Relaxed structures: Ba3Nb2O8

In Ba3Nb2O8, one O atom in 32 (2-fold site) was replaced by Si or Ge. All runs used one cell of 52 atoms, in which the atoms and the lattice relaxed.

Ba3Nb2O8 (R-3m), relaxed in r2SCAN+D3(BJ)-ATM:
{"group": "R-3m", "cell": {"a": 6.034, "c": 21.343}, "sites": [["Ba", "3a", 0, 0, 0], ["Ba", "6c", 0, 0, 0.1994], ["Nb", "6c", 0, 0, 0.4056], ["O", "6c", 0, 0, 0.3195], ["O", "18h", 0.0003, 0.5001, 0.768]]}

Ba3Nb2O8 (R-3m), relaxed in HISS:
{"group": "R-3m", "cell": {"a": 6.066, "c": 21.154}, "sites": [["Ba", "3a", 0, 0, 0], ["Ba", "6c", 0, 0, 0.1984], ["Nb", "6c", 0, 0, 0.4053], ["O", "6c", 0, 0, 0.3196], ["O", "18h", 0.0036, 0.5018, 0.2326]]}

Si substituting for O (2-fold site) in Ba3Nb2O8 (R-3m), 1 in 32, spin-polarized, relaxed in HSE06:
{"group": "R3m", "cell": {"a": 12.229, "c": 21.597}, "sites": [["Ba", "3a", 0, 0, 0.3003], ["Ba", "3a", 0, 0, 0.4959], ["Ba", "3a", 0, 0, 0.6769], ["Ba", "9b", 0.1685, 0.337, 0.8322], ["Ba", "9b", 0.1686, 0.3372, 0.6346], ["Ba", "9b", 0.1708, 0.3417, 0.035], ["Nb", "3a", 0, 0, 0.0979], ["Nb", "3a", 0, 0, 0.9308], ["Nb", "9b", 0.0058, 0.5029, 0.9035], ["Nb", "9b", 0.1686, 0.3371, 0.4271], ["O", "3a", 0, 0, 0.1825], ["O", "9b", 0.0153, 0.5077, 0.8194], ["O", "9b", 0.0844, 0.1689, 0.9474], ["O", "9b", 0.0852, 0.1704, 0.4008], ["O", "9b", 0.1642, 0.0821, 0.0691], ["O", "9b", 0.1689, 0.3378, 0.5118], ["O", "9b", 0.1708, 0.0854, 0.5937], ["O", "18c", 0.0009, 0.2478, 0.2665], ["O", "18c", 0.0798, 0.4107, 0.3961], ["Si", "3a", 0, 0, 0.8163]]}

Si substituting for O (2-fold site) in Ba3Nb2O8 (R-3m), 1 in 32, spin-polarized, relaxed in PBEsol:
{"group": "R3m", "cell": {"a": 12.051, "c": 21.531}, "sites": [["Ba", "3a", 0, 0, 0.3006], ["Ba", "3a", 0, 0, 0.4962], ["Ba", "3a", 0, 0, 0.6782], ["Ba", "9b", 0.1684, 0.3369, 0.6339], ["Ba", "9b", 0.1688, 0.3377, 0.8325], ["Ba", "9b", 0.1705, 0.341, 0.0354], ["Nb", "3a", 0, 0, 0.0971], ["Nb", "3a", 0, 0, 0.9308], ["Nb", "9b", 0.0067, 0.5034, 0.9039], ["Nb", "9b", 0.1693, 0.3385, 0.4269], ["O", "3a", 0, 0, 0.1827], ["O", "9b", 0.0201, 0.5101, 0.8191], ["O", "9b", 0.0844, 0.1687, 0.4002], ["O", "9b", 0.0864, 0.1728, 0.9466], ["O", "9b", 0.1669, 0.0834, 0.0676], ["O", "9b", 0.1683, 0.0841, 0.5936], ["O", "9b", 0.169, 0.338, 0.5125], ["O", "18c", 0.001, 0.2543, 0.7289], ["O", "18c", 0.0869, 0.4184, 0.9346], ["Si", "3a", 0, 0, 0.8165]]}

Si substituting for O (2-fold site) in Ba3Nb2O8 (R-3m), 1 in 32, spin-polarized, relaxed in r2SCAN:
{"group": "R3m", "cell": {"a": 12.161, "c": 21.735}, "sites": [["Ba", "3a", 0, 0, 0.3003], ["Ba", "3a", 0, 0, 0.4964], ["Ba", "3a", 0, 0, 0.6787], ["Ba", "9b", 0.1681, 0.3361, 0.6337], ["Ba", "9b", 0.169, 0.3381, 0.8324], ["Ba", "9b", 0.1703, 0.3407, 0.0355], ["Nb", "3a", 0, 0, 0.0972], ["Nb", "3a", 0, 0, 0.9307], ["Nb", "9b", 0.006, 0.503, 0.9039], ["Nb", "9b", 0.1685, 0.337, 0.4269], ["O", "3a", 0, 0, 0.1821], ["O", "9b", 0.018, 0.509, 0.8197], ["O", "9b", 0.0846, 0.1691, 0.3999], ["O", "9b", 0.0855, 0.1711, 0.9468], ["O", "9b", 0.1654, 0.0827, 0.0679], ["O", "9b", 0.1674, 0.3347, 0.5118], ["O", "9b", 0.1694, 0.0847, 0.5941], ["O", "18c", 0.0795, 0.412, 0.3959], ["O", "18c", 0.0859, 0.4188, 0.9341], ["Si", "3a", 0, 0, 0.8172]]}

Si substituting for O (2-fold site) in Ba3Nb2O8 (R-3m), 1 in 32, spin-polarized, relaxed in r2SCAN+D3(BJ)-ATM:
{"group": "R3m", "cell": {"a": 12.104, "c": 21.707}, "sites": [["Ba", "3a", 0, 0, 0.3004], ["Ba", "3a", 0, 0, 0.4964], ["Ba", "3a", 0, 0, 0.6791], ["Ba", "9b", 0.1679, 0.3358, 0.6335], ["Ba", "9b", 0.169, 0.338, 0.8326], ["Ba", "9b", 0.1702, 0.3404, 0.0356], ["Nb", "3a", 0, 0, 0.0972], ["Nb", "3a", 0, 0, 0.9307], ["Nb", "9b", 0.0062, 0.5031, 0.9039], ["Nb", "9b", 0.1686, 0.3373, 0.4269], ["O", "3a", 0, 0, 0.1822], ["O", "9b", 0.0189, 0.5094, 0.8196], ["O", "9b", 0.0844, 0.1689, 0.3997], ["O", "9b", 0.0859, 0.1719, 0.9465], ["O", "9b", 0.1658, 0.0829, 0.0675], ["O", "9b", 0.1672, 0.3345, 0.5119], ["O", "9b", 0.1689, 0.0845, 0.594], ["O", "18c", 0.0796, 0.4127, 0.3959], ["O", "18c", 0.0859, 0.4185, 0.9343], ["Si", "3a", 0, 0, 0.8172]]}

Si substituting for O (2-fold site) in Ba3Nb2O8 (R-3m), 1 in 32, spin-polarized, relaxed in HISS:
{"group": "R3m", "cell": {"a": 12.171, "c": 21.536}, "sites": [["Ba", "3a", 0, 0, 0.301], ["Ba", "3a", 0, 0, 0.4961], ["Ba", "3a", 0, 0, 0.6772], ["Ba", "9b", 0.1683, 0.3367, 0.6347], ["Ba", "9b", 0.1686, 0.3372, 0.8324], ["Ba", "9b", 0.1706, 0.3412, 0.0347], ["Nb", "3a", 0, 0, 0.0979], ["Nb", "3a", 0, 0, 0.9308], ["Nb", "9b", 0.0061, 0.503, 0.9035], ["Nb", "9b", 0.1684, 0.3368, 0.4271], ["O", "3a", 0, 0, 0.1824], ["O", "9b", 0.0169, 0.5084, 0.8196], ["O", "9b", 0.0846, 0.1692, 0.9467], ["O", "9b", 0.0851, 0.1703, 0.4005], ["O", "9b", 0.1638, 0.0819, 0.0686], ["O", "9b", 0.168, 0.3361, 0.5117], ["O", "9b", 0.171, 0.0855, 0.5936], ["O", "18c", 0.001, 0.248, 0.2668], ["O", "18c", 0.08, 0.4108, 0.3963], ["Si", "3a", 0, 0, 0.8164]]}

Ge substituting for O (2-fold site) in Ba3Nb2O8 (R-3m), 1 in 32, spin-polarized, relaxed in HSE06:
{"group": "R3m", "cell": {"a": 12.235, "c": 21.607}, "sites": [["Ba", "3a", 0, 0, 0.3002], ["Ba", "3a", 0, 0, 0.4958], ["Ba", "3a", 0, 0, 0.6763], ["Ba", "9b", 0.1687, 0.3373, 0.6346], ["Ba", "9b", 0.1689, 0.3378, 0.8321], ["Ba", "9b", 0.171, 0.342, 0.035], ["Ge", "3a", 0, 0, 0.8156], ["Nb", "3a", 0, 0, 0.0979], ["Nb", "3a", 0, 0, 0.9317], ["Nb", "9b", 0.0059, 0.503, 0.9034], ["Nb", "9b", 0.1685, 0.3369, 0.4271], ["O", "3a", 0, 0, 0.1825], ["O", "9b", 0.0159, 0.5079, 0.8194], ["O", "9b", 0.0845, 0.169, 0.9479], ["O", "9b", 0.0851, 0.1702, 0.4008], ["O", "9b", 0.1642, 0.0821, 0.0692], ["O", "9b", 0.1685, 0.337, 0.5118], ["O", "9b", 0.1709, 0.0855, 0.5936], ["O", "18c", 0.001, 0.2477, 0.2664], ["O", "18c", 0.0795, 0.4103, 0.3961]]}

Ge substituting for O (2-fold site) in Ba3Nb2O8 (R-3m), 1 in 32, spin-polarized, relaxed in PBEsol:
{"group": "R3m", "cell": {"a": 12.057, "c": 21.536}, "sites": [["Ba", "3a", 0, 0, 0.3006], ["Ba", "3a", 0, 0, 0.4961], ["Ba", "3a", 0, 0, 0.6777], ["Ba", "9b", 0.1685, 0.3369, 0.6339], ["Ba", "9b", 0.1692, 0.3385, 0.8325], ["Ba", "9b", 0.1706, 0.3412, 0.0355], ["Ge", "3a", 0, 0, 0.8159], ["Nb", "3a", 0, 0, 0.0971], ["Nb", "3a", 0, 0, 0.9317], ["Nb", "9b", 0.0069, 0.5034, 0.9039], ["Nb", "9b", 0.1692, 0.3383, 0.4269], ["O", "3a", 0, 0, 0.1827], ["O", "9b", 0.021, 0.5105, 0.8192], ["O", "9b", 0.0843, 0.1686, 0.4001], ["O", "9b", 0.0864, 0.1728, 0.947], ["O", "9b", 0.1669, 0.0834, 0.0677], ["O", "9b", 0.1684, 0.0842, 0.5934], ["O", "9b", 0.1687, 0.3373, 0.5124], ["O", "18c", 0.0009, 0.2545, 0.7289], ["O", "18c", 0.087, 0.4185, 0.9346]]}

Ge substituting for O (2-fold site) in Ba3Nb2O8 (R-3m), 1 in 32, spin-polarized, relaxed in r2SCAN:
{"group": "R3m", "cell": {"a": 12.166, "c": 21.747}, "sites": [["Ba", "3a", 0, 0, 0.3003], ["Ba", "3a", 0, 0, 0.4963], ["Ba", "3a", 0, 0, 0.6783], ["Ba", "9b", 0.1681, 0.3361, 0.6337], ["Ba", "9b", 0.1693, 0.3386, 0.8324], ["Ba", "9b", 0.1705, 0.3409, 0.0355], ["Ge", "3a", 0, 0, 0.8166], ["Nb", "3a", 0, 0, 0.0973], ["Nb", "3a", 0, 0, 0.9316], ["Nb", "9b", 0.0062, 0.5031, 0.9038], ["Nb", "9b", 0.1684, 0.3369, 0.4268], ["O", "3a", 0, 0, 0.1821], ["O", "9b", 0.0185, 0.5092, 0.8197], ["O", "9b", 0.0845, 0.169, 0.3998], ["O", "9b", 0.0856, 0.1712, 0.9472], ["O", "9b", 0.1654, 0.0827, 0.068], ["O", "9b", 0.1672, 0.3343, 0.5117], ["O", "9b", 0.1695, 0.0847, 0.5939], ["O", "18c", 0.0794, 0.4118, 0.3959], ["O", "18c", 0.0859, 0.4189, 0.934]]}

Ge substituting for O (2-fold site) in Ba3Nb2O8 (R-3m), 1 in 32, spin-polarized, relaxed in r2SCAN+D3(BJ)-ATM:
{"group": "R3m", "cell": {"a": 12.108, "c": 21.715}, "sites": [["Ba", "3a", 0, 0, 0.3004], ["Ba", "3a", 0, 0, 0.4963], ["Ba", "3a", 0, 0, 0.6787], ["Ba", "9b", 0.1679, 0.3358, 0.6335], ["Ba", "9b", 0.1692, 0.3384, 0.8326], ["Ba", "9b", 0.1703, 0.3406, 0.0356], ["Ge", "3a", 0, 0, 0.8166], ["Nb", "3a", 0, 0, 0.0973], ["Nb", "3a", 0, 0, 0.9316], ["Nb", "9b", 0.0063, 0.5031, 0.9038], ["Nb", "9b", 0.1686, 0.3371, 0.4269], ["O", "3a", 0, 0, 0.1822], ["O", "9b", 0.0194, 0.5097, 0.8196], ["O", "9b", 0.0844, 0.1688, 0.3997], ["O", "9b", 0.086, 0.172, 0.9469], ["O", "9b", 0.1658, 0.0829, 0.0676], ["O", "9b", 0.1671, 0.3342, 0.5118], ["O", "9b", 0.169, 0.0845, 0.5939], ["O", "18c", 0.0794, 0.4125, 0.3959], ["O", "18c", 0.086, 0.4185, 0.9343]]}

Ge substituting for O (2-fold site) in Ba3Nb2O8 (R-3m), 1 in 32, spin-polarized, relaxed in HISS:
{"group": "R3m", "cell": {"a": 12.176, "c": 21.544}, "sites": [["Ba", "3a", 0, 0, 0.301], ["Ba", "3a", 0, 0, 0.496], ["Ba", "3a", 0, 0, 0.6766], ["Ba", "9b", 0.1684, 0.3367, 0.6348], ["Ba", "9b", 0.1689, 0.3378, 0.8324], ["Ba", "9b", 0.1708, 0.3415, 0.0347], ["Ge", "3a", 0, 0, 0.8158], ["Nb", "3a", 0, 0, 0.0979], ["Nb", "3a", 0, 0, 0.9317], ["Nb", "9b", 0.0063, 0.5031, 0.9035], ["Nb", "9b", 0.1683, 0.3367, 0.4271], ["O", "3a", 0, 0, 0.1824], ["O", "9b", 0.0174, 0.5087, 0.8196], ["O", "9b", 0.0846, 0.1693, 0.9472], ["O", "9b", 0.0851, 0.1702, 0.4005], ["O", "9b", 0.1638, 0.0819, 0.0687], ["O", "9b", 0.1677, 0.3355, 0.5117], ["O", "9b", 0.1711, 0.0856, 0.5935], ["O", "18c", 0.001, 0.2479, 0.2667], ["O", "18c", 0.0798, 0.4105, 0.3963]]}
